Relaxed structures: In2Te3

Biaxial strain was applied to In2Te3 in the (001) plane. Positive strain is tensile. The atoms and the rest of the lattice relaxed, so that the only stress is the imposed one.

In2Te3 (Cmc21), relaxed in HSE06+D3 (VASP):
{"group": "Cmc2_1", "cell": {"a": 4.381, "b": 21.831, "c": 7.143}, "sites": [["In", "4a", 0, 0.1185, 0.495], ["In", "4a", 0, 0.3341, 0.556], ["Te", "4a", 0, 0.1005, 0.8755], ["Te", "4a", 0, 0.2282, 0.2882], ["Te", "4a", 0, 0.4394, 0.8245]]}

In2Te3 (Cmc21), relaxed in rev-vdW-DF2 (VASP):
{"group": "Cmc2_1", "cell": {"a": 4.448, "b": 21.366, "c": 7.187}, "sites": [["In", "4a", 0, 0.1157, 0.0048], ["In", "4a", 0, 0.3363, 0.9442], ["Te", "4a", 0, 0.095, 0.6218], ["Te", "4a", 0, 0.229, 0.2151], ["Te", "4a", 0, 0.4454, 0.6749]]}

In2Te3 (Cmc21), relaxed in r2SCAN+D3(BJ) (VASP):
{"group": "Cmc2_1", "cell": {"a": 4.396, "b": 21.656, "c": 7.157}, "sites": [["In", "4a", 0, 0.1185, 0.495], ["In", "4a", 0, 0.3351, 0.5561], ["Te", "4a", 0, 0.0988, 0.8751], ["Te", "4a", 0, 0.2291, 0.286], ["Te", "4a", 0, 0.441, 0.827]]}

In2Te3 (Cmc21), relaxed in BEEF-vdW (VASP):
{"group": "Cmc2_1", "cell": {"a": 4.494, "b": 22.551, "c": 7.323}, "sites": [["In", "4a", 0, 0.1209, 0.0051], ["In", "4a", 0, 0.3341, 0.9445], ["Te", "4a", 0, 0.101, 0.6255], ["Te", "4a", 0, 0.2288, 0.2132], ["Te", "4a", 0, 0.4373, 0.6725]]}

In2Te3 (Cmc21), -0.5% biaxial strain in the (001) plane, relaxed in HSE06+D3 (VASP):
{"group": "Cmc2_1", "cell": {"a": 4.358, "b": 21.706, "c": 7.156}, "sites": [["In", "4a", 0, 0.1182, 0.0049], ["In", "4a", 0, 0.3346, 0.9433], ["Te", "4a", 0, 0.0998, 0.6251], ["Te", "4a", 0, 0.2283, 0.212], ["Te", "4a", 0, 0.4404, 0.6756]]}

In2Te3 (Cmc21), -0.5% biaxial strain in the (001) plane, relaxed in rev-vdW-DF2 (VASP):
{"group": "Cmc2_1", "cell": {"a": 4.426, "b": 21.259, "c": 7.203}, "sites": [["In", "4a", 0, 0.1158, 0.4954], ["In", "4a", 0, 0.3365, 0.5565], ["Te", "4a", 0, 0.0946, 0.8775], ["Te", "4a", 0, 0.2293, 0.2844], ["Te", "4a", 0, 0.446, 0.8253]]}

In2Te3 (Cmc21), -0.5% biaxial strain in the (001) plane, relaxed in r2SCAN+D3(BJ) (VASP):
{"group": "Cmc2_1", "cell": {"a": 4.374, "b": 21.543, "c": 7.171}, "sites": [["In", "4a", 0, 0.1184, 0.4952], ["In", "4a", 0, 0.3354, 0.5567], ["Te", "4a", 0, 0.0982, 0.8745], ["Te", "4a", 0, 0.2293, 0.2857], ["Te", "4a", 0, 0.4418, 0.827]]}

In2Te3 (Cmc21), -0.5% biaxial strain in the (001) plane, relaxed in BEEF-vdW (VASP):
{"group": "Cmc2_1", "cell": {"a": 4.471, "b": 22.459, "c": 7.334}, "sites": [["In", "4a", 0, 0.1204, 0.005], ["In", "4a", 0, 0.3345, 0.9438], ["Te", "4a", 0, 0.1003, 0.626], ["Te", "4a", 0, 0.2288, 0.2134], ["Te", "4a", 0, 0.4384, 0.6727]]}

In2Te3 (Cmc21), +0.5% biaxial strain in the (001) plane, relaxed in HSE06+D3 (VASP):
{"group": "Cmc2_1", "cell": {"a": 4.402, "b": 21.924, "c": 7.132}, "sites": [["In", "4a", 0, 0.1188, 0.0051], ["In", "4a", 0, 0.3337, 0.9447], ["Te", "4a", 0, 0.1011, 0.624], ["Te", "4a", 0, 0.2282, 0.2117], ["Te", "4a", 0, 0.4384, 0.6755]]}

In2Te3 (Cmc21), +0.5% biaxial strain in the (001) plane, relaxed in rev-vdW-DF2 (VASP):
{"group": "Cmc2_1", "cell": {"a": 4.47, "b": 21.473, "c": 7.171}, "sites": [["In", "4a", 0, 0.1157, 0.0051], ["In", "4a", 0, 0.3359, 0.9449], ["Te", "4a", 0, 0.0955, 0.6212], ["Te", "4a", 0, 0.2287, 0.2147], ["Te", "4a", 0, 0.4447, 0.675]]}

In2Te3 (Cmc21), +0.5% biaxial strain in the (001) plane, relaxed in r2SCAN+D3(BJ) (VASP):
{"group": "Cmc2_1", "cell": {"a": 4.418, "b": 21.759, "c": 7.143}, "sites": [["In", "4a", 0, 0.1187, 0.4948], ["In", "4a", 0, 0.3347, 0.5555], ["Te", "4a", 0, 0.0993, 0.8756], ["Te", "4a", 0, 0.229, 0.2863], ["Te", "4a", 0, 0.4402, 0.827]]}

In2Te3 (Cmc21), +0.5% biaxial strain in the (001) plane, relaxed in BEEF-vdW (VASP):
{"group": "Cmc2_1", "cell": {"a": 4.516, "b": 22.685, "c": 7.314}, "sites": [["In", "4a", 0, 0.1214, 0.0051], ["In", "4a", 0, 0.3335, 0.9452], ["Te", "4a", 0, 0.1019, 0.625], ["Te", "4a", 0, 0.2289, 0.2131], ["Te", "4a", 0, 0.436, 0.6725]]}

In2Te3 (Cmc21), +1% biaxial strain in the (001) plane, relaxed in HSE06+D3 (VASP):
{"group": "Cmc2_1", "cell": {"a": 4.424, "b": 22.033, "c": 7.122}, "sites": [["In", "4a", 0, 0.1192, 0.0052], ["In", "4a", 0, 0.3332, 0.9453], ["Te", "4a", 0, 0.1018, 0.6234], ["Te", "4a", 0, 0.2282, 0.2115], ["Te", "4a", 0, 0.4374, 0.6754]]}

In2Te3 (Cmc21), +1% biaxial strain in the (001) plane, relaxed in rev-vdW-DF2 (VASP):
{"group": "Cmc2_1", "cell": {"a": 4.492, "b": 21.58, "c": 7.155}, "sites": [["In", "4a", 0, 0.1158, 0.0053], ["In", "4a", 0, 0.3356, 0.9456], ["Te", "4a", 0, 0.096, 0.6206], ["Te", "4a", 0, 0.2285, 0.2144], ["Te", "4a", 0, 0.4438, 0.675]]}

In2Te3 (Cmc21), +1% biaxial strain in the (001) plane, relaxed in r2SCAN+D3(BJ) (VASP):
{"group": "Cmc2_1", "cell": {"a": 4.44, "b": 21.867, "c": 7.13}, "sites": [["In", "4a", 0, 0.1191, 0.4946], ["In", "4a", 0, 0.3344, 0.5548], ["Te", "4a", 0, 0.0998, 0.8762], ["Te", "4a", 0, 0.2289, 0.2864], ["Te", "4a", 0, 0.4392, 0.8272]]}

In2Te3 (Cmc21), +1% biaxial strain in the (001) plane, relaxed in BEEF-vdW (VASP):
{"group": "Cmc2_1", "cell": {"a": 4.538, "b": 22.798, "c": 7.304}, "sites": [["In", "4a", 0, 0.122, 0.0051], ["In", "4a", 0, 0.3329, 0.9459], ["Te", "4a", 0, 0.1027, 0.6245], ["Te", "4a", 0, 0.229, 0.2131], ["Te", "4a", 0, 0.4348, 0.6723]]}

In2Te3 (Cmc21), +1% biaxial strain in the (001) plane, other dimensions held, relaxed in HSE06+D3 (VASP):
{"group": "Cmc2_1", "cell": {"a": 4.424, "b": 22.033, "c": 7.142}, "sites": [["In", "4a", 0, 0.1193, 0.005], ["In", "4a", 0, 0.3332, 0.9451], ["Te", "4a", 0, 0.102, 0.6239], ["Te", "4a", 0, 0.2282, 0.2115], ["Te", "4a", 0, 0.4372, 0.6753]]}

In2Te3 (Cmc21), +1% biaxial strain in the (001) plane, other dimensions held, relaxed in rev-vdW-DF2 (VASP):
{"group": "Cmc2_1", "cell": {"a": 4.492, "b": 21.58, "c": 7.187}, "sites": [["In", "4a", 0, 0.116, 0.0051], ["In", "4a", 0, 0.3356, 0.9453], ["Te", "4a", 0, 0.0963, 0.6214], ["Te", "4a", 0, 0.2286, 0.2142], ["Te", "4a", 0, 0.4436, 0.6749]]}

In2Te3 (Cmc21), +1% biaxial strain in the (001) plane, other dimensions held, relaxed in r2SCAN+D3(BJ) (VASP):
{"group": "Cmc2_1", "cell": {"a": 4.44, "b": 21.867, "c": 7.157}, "sites": [["In", "4a", 0, 0.1193, 0.4949], ["In", "4a", 0, 0.3343, 0.555], ["Te", "4a", 0, 0.1001, 0.8756], ["Te", "4a", 0, 0.229, 0.2864], ["Te", "4a", 0, 0.439, 0.8273]]}

In2Te3 (Cmc21), +1% biaxial strain in the (001) plane, other dimensions held, relaxed in BEEF-vdW (VASP):
{"group": "Cmc2_1", "cell": {"a": 4.538, "b": 22.798, "c": 7.324}, "sites": [["In", "4a", 0, 0.1221, 0.0049], ["In", "4a", 0, 0.3329, 0.9458], ["Te", "4a", 0, 0.1028, 0.625], ["Te", "4a", 0, 0.229, 0.213], ["Te", "4a", 0, 0.4346, 0.6722]]}
